Relaxed structures: SbP4TaO10

Biaxial strain was applied to SbP4TaO10 in the (010) plane. Positive strain is tensile. Indices refer to the conventional cell of the ordered crystal (Pc). The atoms and the rest of the lattice relaxed, so that the only stress is the imposed one.

SbP4TaO10 (Pc), -0.5% biaxial strain in the (010) plane, relaxed in PBE:
{"group": "Pc", "cell": {"a": 7.835, "b": 10.119, "c": 6.734, "beta": 113.48}, "sites": [["O", "2a", 0.0359, 0.254, 0.7336], ["O", "2a", 0.286, 0.4215, 0.9372], ["O", "2a", 0.2935, 0.0247, 0.7149], ["O", "2a", 0.3337, 0.2117, 0.5005], ["O", "2a", 0.4921, 0.2256, 0.8977], ["O", "2a", 0.6249, 0.3986, 0.1814], ["O", "2a", 0.6726, 0.1267, 0.4159], ["O", "2a", 0.9284, 0.2668, 0.3138], ["O", "2a", 0.932, 0.4862, 0.7499], ["O", "2a", 0.9542, 0.0024, 0.2799], ["P", "2a", 0.091, 0.4011, 0.6913], ["P", "2a", 0.4415, 0.3137, 0.0621], ["P", "2a", 0.4617, 0.115, 0.6954], ["P", "2a", 0.8287, 0.3729, 0.1312], ["Sb", "2a", 0.2113, 0.1681, 0.1851], ["Ta", "2a", 0.9125, 0.1087, 0.5077]]}

SbP4TaO10 (Pc), -1% biaxial strain in the (010) plane, relaxed in PBE:
{"group": "Pc", "cell": {"a": 7.796, "b": 10.19, "c": 6.7, "beta": 113.48}, "sites": [["O", "2a", 0.0311, 0.255, 0.732], ["O", "2a", 0.2837, 0.4192, 0.9437], ["O", "2a", 0.2966, 0.0279, 0.7232], ["O", "2a", 0.3304, 0.21, 0.4971], ["O", "2a", 0.4931, 0.2304, 0.8931], ["O", "2a", 0.6258, 0.3971, 0.1853], ["O", "2a", 0.6723, 0.126, 0.412], ["O", "2a", 0.9299, 0.2658, 0.3091], ["O", "2a", 0.9327, 0.4873, 0.7522], ["O", "2a", 0.9569, 0.0029, 0.2783], ["P", "2a", 0.091, 0.4009, 0.694], ["P", "2a", 0.4421, 0.3122, 0.0645], ["P", "2a", 0.4626, 0.1169, 0.6958], ["P", "2a", 0.8284, 0.3736, 0.1298], ["Sb", "2a", 0.2097, 0.1634, 0.1818], ["Ta", "2a", 0.9136, 0.1099, 0.5055]]}

SbP4TaO10 (Pc), -1.5% biaxial strain in the (010) plane, relaxed in PBE:
{"group": "Pc", "cell": {"a": 7.756, "b": 10.248, "c": 6.666, "beta": 113.48}, "sites": [["O", "2a", 0.0275, 0.2558, 0.7303], ["O", "2a", 0.2823, 0.4174, 0.9475], ["O", "2a", 0.2995, 0.0297, 0.7307], ["O", "2a", 0.3274, 0.2083, 0.4962], ["O", "2a", 0.4941, 0.2331, 0.8919], ["O", "2a", 0.627, 0.3966, 0.188], ["O", "2a", 0.6711, 0.1264, 0.4086], ["O", "2a", 0.931, 0.2651, 0.3044], ["O", "2a", 0.9338, 0.4882, 0.7529], ["O", "2a", 0.9578, 0.0033, 0.2761], ["P", "2a", 0.0915, 0.4004, 0.695], ["P", "2a", 0.4428, 0.3113, 0.0673], ["P", "2a", 0.4636, 0.1181, 0.6975], ["P", "2a", 0.8282, 0.3743, 0.1277], ["Sb", "2a", 0.2087, 0.1601, 0.1803], ["Ta", "2a", 0.9137, 0.111, 0.5033]]}

SbP4TaO10 (Pc), -1.5% biaxial strain in the (010) plane, other dimensions held, relaxed in PBE:
{"group": "Pc", "cell": {"a": 7.756, "b": 10.077, "c": 6.666, "beta": 113.48}, "sites": [["O", "2a", 0.0387, 0.2538, 0.7338], ["O", "2a", 0.2891, 0.4238, 0.933], ["O", "2a", 0.2929, 0.0234, 0.7173], ["O", "2a", 0.3328, 0.2131, 0.5052], ["O", "2a", 0.4964, 0.2223, 0.9068], ["O", "2a", 0.6276, 0.401, 0.1844], ["O", "2a", 0.6668, 0.133, 0.4138], ["O", "2a", 0.9296, 0.2666, 0.3096], ["O", "2a", 0.9333, 0.4857, 0.7457], ["O", "2a", 0.9486, 0.0018, 0.2775], ["P", "2a", 0.0941, 0.401, 0.6869], ["P", "2a", 0.4427, 0.3151, 0.0663], ["P", "2a", 0.4628, 0.1141, 0.6983], ["P", "2a", 0.8276, 0.374, 0.126], ["Sb", "2a", 0.2084, 0.1698, 0.1863], ["Ta", "2a", 0.9086, 0.1098, 0.5065]]}
